Crystal record: Ca6RhCr3O12 (R-3)

The starting structure is that of Ca3CoRhO6 (P-1), with Co replaced by Cr, and the Rh on one of its sites replaced by Cr.

Method
VASP relaxed the atoms and the lattice in PBE+U, with PBE PAW potentials (O, Ca_pv, Cr_pv, Rh_pv), a 520 eV cutoff, Gaussian smearing of 0.05 eV, U = 3.7 eV on Cr d and 4×4×4 k-points along the computed cell's own vectors. r2SCAN was run once at that geometry, with no U, from the same starting spins. Its potential for Cr has the 3p shell in the core. The spins are collinear and spin–orbit coupling is left out, so no moment has an orbital part. An atom's moment is the part within a sphere round it, so the atoms' moments needn't add up to the cell's. In a test, such moments on V to Ni lay typically 0.2 to 0.4 μB from measured ordered moments. In a test, a search of spin orders like the one below ended with antiparallel spins for three in four known antiferromagnets, and with parallel ones for seven in eight ferromagnets.

Computing times, on virtual CPUs of a shared Intel Xeon server
Method | k-points | Work | Runs | Total CPU time
PBE+U (VASP) | 4×4×4 | 1 cell of 22 atoms, relaxed | 6 | 1.9 h
r2SCAN (VASP) | 4×4×4 | 1 cell of 22 atoms, fixed geometry | 1 | 34 min
A total includes any relaxation, mostly from another method's geometry, and further runs for band edges, spin states, other properties or references, whose cells and meshes can differ.

The PBE+U formation energy is against the pure elements, each relaxed by the same method but with no U on Cr. It includes the fitted corrections of Wang et al. (2021) that the Materials Project uses: −0.687 eV for each O and −1.999 eV for each Cr. In a test on known compounds, such values lay typically 0.05 eV per atom from measured enthalpies, and over 0.18 in one case of ten. It doesn't show whether the crystal is stable against other compounds.

Structure
The crystal is trigonal, R-3 (No. 148, hexagonal axes), with a = 9.222 Å, c = 10.823 Å. These and the sites are of the conventional cell, and the computed one has 22 atoms.

Element | Site | Position | Spin moment in PBE+U (μB) | Spin moment in r2SCAN (μB)
O | 18f | 0.1501, 0.1798, 0.3773 | −0.01 | 0.00
O | 18f | 0.1792, 0.1539, 0.1165 | −0.01 | −0.01
Ca | 18f | 0.0320, 0.3349, 0.0837 | 0.00 | 0.00
Cr | 6c | 0, 0, 0.2454 | 2.93 | 2.82
Cr | 3a | 0, 0, 0 | −2.84 | −2.74
Rh | 3b | 0, 0, 1/2 | 0.02 | 0.02

Results
Net spin moment of the 22-atom cell: PBE+U gives 3.00 μB, r2SCAN gives 2.99 μB
Formation energy: PBE+U gives −2.733 eV/atom
Volume: PBE+U gives 12.08 Å³ per atom

In PBE+U the state given has antiparallel spins that don't cancel, and a gap at the computed k-points. Its spins started with sizes of 4 μB on Cr. The crystal was first relaxed from a start with parallel spins, and two other patterns of signs were then tried at that geometry. The lower lay 30 meV per atom of Cr below the first state, so it was relaxed in its turn and is the one given. The first had parallel spins, with a net moment of 9.00 μB for this cell. An order that wasn't tried may lie lower. The relaxation kept the symmetry of the atoms and their starting spins. Any distortions of under 0.02 Å were then averaged out. The crystal started in the space group P-1 and ended in R-3. That change may belong to this one state at 0 K, and need not be seen in a sample.